Crystal record: Mg2InPN4 (Pmn21)

The starting structure is a calculated one from the Alexandria database (agm004853221).

The geometry is from r2SCAN (our DFT code, 500 eV cutoff) under symmetry constraints. Single-point runs followed with the hybrid HSE06 (our DFT code). Values from PBEsol (our DFT code) follow a separate relaxation.

Computing times, on virtual CPUs of a shared AMD EPYC server
Method | k-points | One run
r2SCAN (our DFT code) | 4×4×5 | 65 s on 1 CPU
PBEsol (our DFT code) | 4×4×5 | 45 s on 1 CPU
r2SCAN+D4 (our DFT code) | 4×4×5 | 34 s on 1 CPU
DD-RSH-CAM (VASP) | 2×2×3 | not given
HSE06 (our DFT code) | 3×3×3 | 75 s on 1 CPU
One run is the wall time to compute the 16-atom cell from scratch, at fixed geometry with those k-points, plus any analysis of its bands, orbitals and charges, which differs between methods. One run of DD-RSH-CAM (VASP) leaves out the run for its permittivity. Semilocal runs correct the energies, forces and stresses of HSE06 (our DFT code) for a coarse k-mesh, and a single run's time leaves them out.

The formation energy's elemental references include orthorhombic P. The HSE06 k-mesh is coarse, which can put its gap about 0.05 eV off.

The crystal is orthorhombic (Pmn21). Its primitive cell in extended XYZ format, in Å:
16
Lattice="6.4329 0 0 0 5.6622 0 0 0 5.2306" pbc="T T T"
N 0 3.432 4.794
N 3.216 2.23 2.179
N 0 1.757 1.683
N 3.216 3.906 4.298
N 1.336 1.026 4.68
N 1.88 4.636 2.065
N 5.097 1.026 4.68
N 4.553 4.636 2.065
Mg 1.591 4.705 5.227
Mg 1.626 0.957 2.612
Mg 4.842 4.705 5.227
Mg 4.807 0.957 2.612
P 0 1.834 0.036
P 3.216 3.828 2.651
In 0 3.669 2.621
In 3.216 1.994 0.006

Mg has 4 N at 2.04 to 2.09 Å; In has 4 N at 2.13 to 2.19 Å; P has 4 N at 1.65 to 1.67 Å.

Property | r2SCAN | HSE06 | PBEsol
Band gap (eV) | 2.36 | 3.22 | 1.86
Formation energy (eV/atom) | −0.860 | n/a | −0.770
Volume per atom (Å³) | 11.91 | n/a | 11.92
Mean static permittivity | 9.2 | n/a | 9.7
Bulk modulus (GPa) | n/a | n/a | 151
Harmonic-mean electron mass (m_e) | 0.292 | 0.299 | 0.283

In r2SCAN the gap is direct; the valence edge is mainly N p; the conduction edge is mainly N s and In s.

At 0 K, r2SCAN finds no imaginary vibration at the zone centre.